Relaxed structures: Cs4Cl3Br

One point defect at a time was put into Cs4Cl3Br: Cl vacancy (site 1 of 2); Cl-on-Br antisite; Cs vacancy (next to 2 Br and 4 Cl). The perfect cell has 32 atoms. Its lattice was held, and the atoms relaxed.

Cs4Cl3Br (I4/mmm), relaxed in PBEsol (Quantum ESPRESSO):
{"group": "I4/mmm", "cell": {"a": 6.972, "c": 13.921}, "sites": [["Br", "2a", 0, 0, 0], ["Cl", "2b", 0, 0, 0.5], ["Cl", "4d", 0, 0.5, 0.25], ["Cs", "4c", 0, 0.5, 0], ["Cs", "4e", 0, 0, 0.2562]]}

Cs4Cl3Br (I4/mmm), relaxed in r2SCAN (VASP):
{"group": "I4/mmm", "cell": {"a": 7.092, "c": 14.161}, "sites": [["Br", "2a", 0, 0, 0], ["Cl", "2b", 0, 0, 0.5], ["Cl", "4d", 0, 0.5, 0.25], ["Cs", "4c", 0, 0.5, 0], ["Cs", "4e", 0, 0, 0.2563]]}

A neutral Cl vacancy (site 1 of 2) in Cs4Cl3Br (I4/mmm), 32-atom cell, spin-polarized, relaxed in PBEsol (Quantum ESPRESSO):
{"group": "I4/mmm", "cell": {"a": 9.861, "c": 27.841}, "sites": [["Br", "4c", 0, 0.5, 0], ["Br", "4e", 0, 0, 0.2502], ["Cl", "2a", 0, 0, 0], ["Cl", "4d", 0, 0.5, 0.25], ["Cl", "16m", 0.2497, 0.2497, 0.125], ["Cs", "4e", 0, 0, 0.1225], ["Cs", "4e", 0, 0, 0.3778], ["Cs", "8f", 0.25, 0.25, 0.25], ["Cs", "8g", 0, 0.5, 0.1281], ["Cs", "8h", 0.246, 0.246, 0]]}

A neutral Cl vacancy (site 1 of 2) in Cs4Cl3Br (I4/mmm), 32-atom cell, spin-polarized, relaxed in r2SCAN (VASP):
{"group": "I4/mmm", "cell": {"a": 10.029, "c": 28.322}, "sites": [["Br", "4c", 0, 0.5, 0], ["Br", "4e", 0, 0, 0.2504], ["Cl", "2a", 0, 0, 0], ["Cl", "4d", 0, 0.5, 0.25], ["Cl", "16m", 0.2494, 0.2494, 0.1252], ["Cs", "4e", 0, 0, 0.1225], ["Cs", "4e", 0, 0, 0.3782], ["Cs", "8f", 0.25, 0.25, 0.25], ["Cs", "8g", 0, 0.5, 0.1282], ["Cs", "8h", 0.2464, 0.2464, 0]]}

A neutral Cl-on-Br antisite in Cs4Cl3Br (I4/mmm), 32-atom cell, relaxed in PBEsol (Quantum ESPRESSO):
{"group": "I4/mmm", "cell": {"a": 9.861, "c": 27.841}, "sites": [["Br", "2b", 0, 0, 0.5], ["Br", "4d", 0, 0.5, 0.25], ["Cl", "2a", 0, 0, 0], ["Cl", "4c", 0, 0.5, 0], ["Cl", "4e", 0, 0, 0.249], ["Cl", "16m", 0.2496, 0.2496, 0.1248], ["Cs", "4e", 0, 0, 0.1257], ["Cs", "4e", 0, 0, 0.372], ["Cs", "8f", 0.25, 0.25, 0.25], ["Cs", "8g", 0, 0.5, 0.122], ["Cs", "8h", 0.2458, 0.2458, 0]]}

A neutral Cl-on-Br antisite in Cs4Cl3Br (I4/mmm), 32-atom cell, relaxed in r2SCAN (VASP):
{"group": "I4/mmm", "cell": {"a": 10.029, "c": 28.322}, "sites": [["Br", "2b", 0, 0, 0.5], ["Br", "4d", 0, 0.5, 0.25], ["Cl", "2a", 0, 0, 0], ["Cl", "4c", 0, 0.5, 0], ["Cl", "4e", 0, 0, 0.249], ["Cl", "16m", 0.2497, 0.2497, 0.1248], ["Cs", "4e", 0, 0, 0.1256], ["Cs", "4e", 0, 0, 0.3719], ["Cs", "8f", 0.25, 0.25, 0.25], ["Cs", "8g", 0, 0.5, 0.122], ["Cs", "8h", 0.2457, 0.2457, 0]]}

A neutral Cs vacancy (next to 2 Br and 4 Cl) in Cs4Cl3Br (I4/mmm), 32-atom cell, spin-polarized, relaxed in PBEsol (Quantum ESPRESSO):
{"group": "Fmmm", "cell": {"a": 13.945, "b": 13.945, "c": 27.841}, "sites": [["Br", "8d", 0.25, 0, 0.25], ["Br", "8h", 0, 0.249, 0.5], ["Cl", "8c", 0, 0.25, 0.25], ["Cl", "8g", 0.2359, 0, 0.5], ["Cl", "8i", 0, 0, 0.1369], ["Cl", "8i", 0, 0, 0.377], ["Cl", "16j", 0.25, 0.25, 0.1251], ["Cs", "4b", 0, 0, 0.5], ["Cs", "8e", 0.25, 0.25, 0], ["Cs", "8f", 0.25, 0.25, 0.25], ["Cs", "8i", 0, 0, 0.2556], ["Cs", "16m", 0, 0.2459, 0.1281], ["Cs", "16n", 0.2438, 0, 0.1199]]}
